Crystal record: La4InGa3 (R-3m)

The starting structure is a calculated one from the Alexandria database (agm005947141).

The geometry is from r2SCAN (our DFT code, 500 eV cutoff) under symmetry constraints. Single-point runs followed with the hybrid HSE06 (our DFT code). Values from PBEsol (our DFT code) follow a separate relaxation.

Computing times, on virtual CPUs of a shared AMD EPYC server
Method | k-points | One run
r2SCAN (our DFT code) | 8×8×8 | 2.1 min on 1 CPU
r2SCAN (VASP) | 8×8×8 | not given
PBEsol (our DFT code) | 8×8×8 | 78 s on 1 CPU
HSE06 (our DFT code) | 8×8×8 | 68 s on 16 CPUs
HSE12s (our DFT code) | 8×8×8 | 83 s on 16 CPUs
One run is the wall time to compute the 8-atom cell from scratch, at fixed geometry with those k-points, plus any analysis of its bands, orbitals and charges, which differs between methods.

HSE06 tends to make a metal's bands too wide and its moments too large, so a GGA is often nearer to measurement. The density of states is a broadened average over interpolated bands, and can be 20% or more from the value at the Fermi level itself.

The crystal is trigonal (R-3m). Its primitive cell in JSON:
{"lattice_angstrom": [[2.6995, 4.6757, 0.0], [-2.6995, 4.6757, 0.0], [0.0, -3.1171, 8.8205]], "species": ["Ga", "Ga", "Ga", "In", "La", "La", "La", "La"], "fractional": [[0.5, 0.5, 0.5], [0.2537, 0.2537, 0.7611], [0.7463, 0.7463, 0.2389], [0.0, 0.0, 0.0], [0.1298, 0.1298, 0.3893], [0.8702, 0.8702, 0.6107], [0.3798, 0.3798, 0.1394], [0.6202, 0.6202, 0.8606]]}

Formation energy (eV/atom): r2SCAN gives −0.624, PBEsol gives −0.548
Volume per atom (Å³): r2SCAN gives 27.83, PBEsol gives 26.56
Bulk modulus (GPa): PBEsol gives 57
Density of states at E_F (states/eV per atom): r2SCAN gives 0.49, HSE06 gives 0.35, PBEsol gives 0.62
Shear modulus (GPa): PBEsol gives 26

It has no band gap in r2SCAN, and the states at the Fermi level are mainly La d and Ga p. It has none in HSE06 or HSE12s either.

At 0 K, PBEsol finds no imaginary vibration at the zone centre, though the machine-learned potential PET-MAD-S 1.6 finds a vibration that is very soft or unstable.